Al2YLuO6 (P3m1)

This crystal was built from La2YLuO6 (P3m1; itself made from La2O3 by substitution) by replacing La by Al.

The geometry is from PBEsol (VASP, 520 eV cutoff) under symmetry constraints. Single-point runs followed with r2SCAN+rVV10 (VASP). Values from the machine-learned potential SevenNet-l3i5 follow a separate relaxation.

Computing times, on virtual CPUs of a shared server
Method | k-points | One run
PBEsol (VASP) | 9×9×3 | 1.8 min on 1 CPU
r2SCAN+rVV10 (VASP) | 9×9×3 | 5 min on 1 CPU
SevenNet-l3i5 | n/a | under 1 s on 1 CPU
One run is the wall time to compute the 10-atom cell from scratch, at fixed geometry with those k-points, plus any analysis of its bands, orbitals and charges, which differs between methods.

PBEsol (VASP): With the Lu_3 pseudopotential, Lu's bonds to O and F come out up to about 1% shorter than in all-electron runs with the same functional, and volumes up to 4% smaller.

Band gap (eV): PBEsol gives 2.93, r2SCAN+rVV10 gives 3.69
Formation energy (eV/atom): PBEsol gives −3.169, SevenNet-l3i5 gives −3.046
Volume per atom (Å³): PBEsol gives 11.60, SevenNet-l3i5 gives 12.36
Bulk modulus (GPa): SevenNet-l3i5 gives 83
Harmonic-mean electron mass (m_e): PBEsol gives 0.370
Harmonic-mean hole mass (m_e): PBEsol gives 1.25

In PBEsol the gap is indirect; the valence edge is mainly O p; the conduction edge is mainly O s and Al s.

At 0 K, SevenNet-l3i5 finds no imaginary vibration in a supercell of 40 atoms.

The crystal is trigonal (P3m1). Its primitive cell in extended XYZ format, in Å:
10
Lattice="3.2775 0 0 -1.6388 2.8384 0 0 0 12.4724" pbc="T T T"
O 0 0 1.762
O 1.639 0.946 3.759
O 0 1.892 12.246
O 0 0 8.082
O 1.639 0.946 10.078
O 0 1.892 6.069
Y 0 0 5.034
Al 1.639 0.946 1.981
Al 1.639 0.946 8.3
Lu 0 0 11.286

Y has 6 O at 2.16 to 2.28 Å; Lu has 6 O at 2.12 to 2.25 Å; Al has 4 O at 1.78 to 1.90 Å.